Relaxed structures: Y2Ru3Cu

In Y2Ru3Cu, every Cu atom was replaced by Li, Ag or Au. Each began in the structure of Y2Ru3Cu, and the atoms and the lattice relaxed within its symmetry.

Y2Ru3Cu (R-3m), relaxed in BEEF-vdW (VASP):
{"group": "R-3m", "cell": {"a": 5.301, "c": 13.134}, "sites": [["Cu", "3a", 0, 0, 0], ["Ru", "9d", 0, 0.5, 0.5], ["Y", "6c", 0, 0, 0.3777]]}

Y2Ru3Li (R-3m), relaxed in PBEsol (VASP):
{"group": "R-3m", "cell": {"a": 5.207, "c": 13.126}, "sites": [["Li", "3a", 0, 0, 0], ["Ru", "9d", 0, 0.5, 0.5], ["Y", "6c", 0, 0, 0.3803]]}

Y2Ru3Li (R-3m), relaxed in BEEF-vdW (VASP):
{"group": "R-3m", "cell": {"a": 5.313, "c": 13.212}, "sites": [["Li", "3a", 0, 0, 0], ["Ru", "9d", 0, 0.5, 0.5], ["Y", "6c", 0, 0, 0.3798]]}

Y2Ru3Ag (R-3m), relaxed in PBEsol (VASP):
{"group": "R-3m", "cell": {"a": 5.235, "c": 13.518}, "sites": [["Ag", "3a", 0, 0, 0], ["Ru", "9d", 0, 0.5, 0.5], ["Y", "6c", 0, 0, 0.3811]]}

Y2Ru3Ag (R-3m), relaxed in BEEF-vdW (VASP):
{"group": "R-3m", "cell": {"a": 5.326, "c": 13.79}, "sites": [["Ag", "3a", 0, 0, 0], ["Ru", "9d", 0, 0.5, 0.5], ["Y", "6c", 0, 0, 0.3818]]}

Y2Ru3Au (R-3m), relaxed in PBEsol (VASP):
{"group": "R-3m", "cell": {"a": 5.244, "c": 13.456}, "sites": [["Au", "3a", 0, 0, 0], ["Ru", "9d", 0, 0.5, 0.5], ["Y", "6c", 0, 0, 0.3801]]}

Y2Ru3Au (R-3m), relaxed in BEEF-vdW (VASP):
{"group": "R-3m", "cell": {"a": 5.331, "c": 13.716}, "sites": [["Au", "3a", 0, 0, 0], ["Ru", "9d", 0, 0.5, 0.5], ["Y", "6c", 0, 0, 0.3807]]}

Y2Ru3Au (R-3m), held on the lattice of Y2Ru3Cu, relaxed in r2SCAN (VASP):
{"group": "R-3m", "cell": {"a": 5.25, "c": 13.064}, "sites": [["Au", "3a", 0, 0, 0], ["Ru", "9d", 0, 0.5, 0.5], ["Y", "6c", 0, 0, 0.3787]]}

Y2Ru3Au (R-3m), held on the lattice of Y2Ru3Cu, relaxed in PBEsol (VASP):
{"group": "R-3m", "cell": {"a": 5.209, "c": 12.92}, "sites": [["Au", "3a", 0, 0, 0], ["Ru", "9d", 0, 0.5, 0.5], ["Y", "6c", 0, 0, 0.378]]}

Y2Ru3Au (R-3m), held on the lattice of Y2Ru3Cu, relaxed in BEEF-vdW (VASP):
{"group": "R-3m", "cell": {"a": 5.301, "c": 13.132}, "sites": [["Au", "3a", 0, 0, 0], ["Ru", "9d", 0, 0.5, 0.5], ["Y", "6c", 0, 0, 0.3783]]}
